Relaxed structures: RuCoCuAl

Shear strain was applied to RuCoCuAl between [001] and [110]. The strain is the decrease of the right angle between them, in hundredths of a radian. Only the atoms relaxed in the strained cells.

RuCoCuAl (P4mm), +1.5% shear strain between [001] and [110], spin-polarized, relaxed in PBEsol:
{"group": "Cm", "cell": {"a": 4.121, "b": 4.121, "c": 5.678, "beta": 90.86}, "sites": [["Al", "2a", 0.0005, 0, 0.764], ["Co", "2a", 0.5, 0, 0.0032], ["Cu", "2a", 0.4996, 0.5, 0.2349], ["Ru", "2a", 0, 0.5, 0.4979]]}

RuCoCuAl (P4mm), +1.5% shear strain between [001] and [110], spin-polarized, relaxed in r2SCAN:
{"group": "Cm", "cell": {"a": 4.122, "b": 4.122, "c": 5.772, "beta": 90.86}, "sites": [["Al", "2a", 0.0001, 0, 0.7647], ["Co", "2a", 0.0001, 0.5, 0.0033], ["Cu", "2a", 0.4997, 0.5, 0.2336], ["Ru", "2a", 0.0001, 0.5, 0.4983]]}

RuCoCuAl (P4mm), +3% shear strain between [001] and [110], spin-polarized, relaxed in PBEsol:
{"group": "Cm", "cell": {"a": 4.121, "b": 4.121, "c": 5.678, "beta": 91.72}, "sites": [["Al", "2a", 0.0009, 0, 0.764], ["Co", "2a", 0.4999, 0, 0.0032], ["Cu", "2a", 0.4991, 0.5, 0.2348], ["Ru", "2a", 0.0001, 0.5, 0.4979]]}

RuCoCuAl (P4mm), +3% shear strain between [001] and [110], spin-polarized, relaxed in r2SCAN:
{"group": "Cm", "cell": {"a": 4.122, "b": 4.122, "c": 5.772, "beta": 91.72}, "sites": [["Al", "2a", 0.0001, 0, 0.7648], ["Co", "2a", 0.0002, 0.5, 0.0033], ["Cu", "2a", 0.4995, 0.5, 0.2336], ["Ru", "2a", 0.0002, 0.5, 0.4983]]}
